Crystal record: NaCuH2S2 (C2)

This crystal was built from KLiH2O2 (C2; itself made from LiOH by substitution) by replacing Li by Cu, then replacing K by Na, then replacing O by S.

How was it computed?
PBEsol: plane-wave DFT (VASP), gave the structure
HSE03: hybrid DFT (our DFT code), at the PBEsol geometry
r2SCAN: meta-GGA DFT (our DFT code), relaxed for itself

The HSE03 k-mesh misses a band edge, which was reached by a step of 0.09 eV along the PBEsol bands. The formation energy's elemental references include the S8 molecule.

What does the calculation predict?
Property | Method and value
Band gap (eV) | PBEsol gives 2.43, HSE03 gives 3.61, r2SCAN gives 2.72
Formation energy (eV/atom) | PBEsol gives −0.363, r2SCAN gives −0.442
Volume per atom (Å³) | PBEsol gives 18.68, r2SCAN gives 19.40
Mean static permittivity | PBEsol gives 7.1

In PBEsol the gap is indirect; the valence edge is mainly Cu d and S p; the conduction edge is mainly Cu d and S s. PBE in the program Quantum ESPRESSO disagrees on the volume per atom, giving 21.01 Å³. PBE+D4 in our DFT code has no result, as its dispersion term jumps near this geometry. The machine-learned potential MACE-MPA-0 has no result, as it relaxes the crystal to another structure.

What is known of its stability?
At 0 K, PBEsol finds almost no stiffness against one strain.

Where are the atoms?
data_NaCuH2S2
_symmetry_space_group_name_H-M 'C2'
_symmetry_Int_Tables_number 5
_cell_length_a 8.604
_cell_length_b 6.577
_cell_length_c 4.326
_cell_angle_alpha 90
_cell_angle_beta 113.69
_cell_angle_gamma 90
loop_
_atom_site_label
_atom_site_fract_x
_atom_site_fract_y
_atom_site_fract_z
H1 0.2299 0.523 0.0747
Cu1 0 0.8201 0.5
S1 0.2352 0.3333 0.2123
Na1 0 0.2896 0.5

Computing times, on virtual CPUs of a shared Intel Xeon (Granite Rapids) server
Method | k-points | One run
PBEsol (VASP) | 5×5×6 | not given
r2SCAN (our DFT code) | 5×5×6 | 25 s on 1 CPU
HSE03 (our DFT code) | 3×3×4 | 2.1 min on 1 CPU
One run is the wall time to compute the 6-atom cell from scratch, at fixed geometry with those k-points, plus any analysis of its bands, orbitals and charges, which differs between methods.